Relaxed structures: Ga2InAsSb2

Films of Ga2InAsSb2 with (11-20) faces were cut to different thicknesses. Each has the bulk's composition, and bare surfaces. Indices refer to the conventional cell of the ordered crystal (P3m1). The in-plane lattice was held at the bulk's, and all atoms relaxed.

The (11-20) surface of Ga2InAsSb2 (P3m1), 4.3 Å film, relaxed in PBEsol:
12
Lattice="7.4737 0 0 0 10.631 0 0 0 15.158" pbc="T T F"
Sb 3.945 8.209 5.988
Sb 1.366 1.031 6.22
As 6.481 4.467 6.492
Ga 3.542 10.523 7.196
Ga 1.049 3.407 7.333
In 6.038 6.913 7.345
Ga 4.786 3.407 7.825
In 2.301 6.913 7.813
Ga 7.278 10.523 7.962
As 2.744 4.467 8.666
Sb 5.103 1.031 8.938
Sb 0.208 8.209 9.17

The (11-20) surface of Ga2InAsSb2 (P3m1), 6.5 Å film, relaxed in PBEsol:
18
Lattice="7.4737 0 0 0 10.631 0 0 0 17.316" pbc="T T F"
Sb 3.602 8.004 6.047
Sb 1.221 0.972 6.237
As 6.289 4.263 6.47
In 6.026 6.857 6.832
Ga 3.534 10.503 6.899
Ga 1.065 3.471 7.082
Ga 0.28 0.295 8.658
Sb 5.157 1.008 8.658
Ga 5.209 3.711 8.658
As 2.719 4.463 8.658
In 2.778 7.161 8.658
Sb 0.174 8.24 8.658
Ga 1.065 3.471 10.234
Ga 3.534 10.503 10.417
In 6.026 6.857 10.484
As 6.289 4.263 10.846
Sb 1.221 0.972 11.079
Sb 3.602 8.004 11.269

The (11-20) surface of Ga2InAsSb2 (P3m1), 8.6 Å film, relaxed in PBEsol:
24
Lattice="7.4737 0 0 0 10.631 0 0 0 19.4739" pbc="T T F"
Sb 3.664 8.069 5.896
Sb 1.209 0.963 6.233
As 6.279 4.245 6.557
In 5.944 6.824 6.932
Ga 3.494 10.492 6.967
Ga 1.022 3.398 7.247
In 2.659 7.089 8.366
Ga 0.138 0.144 8.529
Sb 5.094 0.996 8.731
Ga 5.105 3.676 8.656
As 2.657 4.439 8.747
Sb 0.102 8.135 8.745
Sb 1.358 0.996 10.743
As 6.393 4.439 10.727
Sb 3.839 8.135 10.729
Ga 1.368 3.676 10.818
Ga 3.875 0.144 10.945
In 6.396 7.089 11.108
Ga 4.759 3.398 12.227
In 2.208 6.824 12.542
Ga 7.231 10.492 12.507
As 2.543 4.245 12.917
Sb 4.946 0.963 13.241
Sb 7.401 8.069 13.578
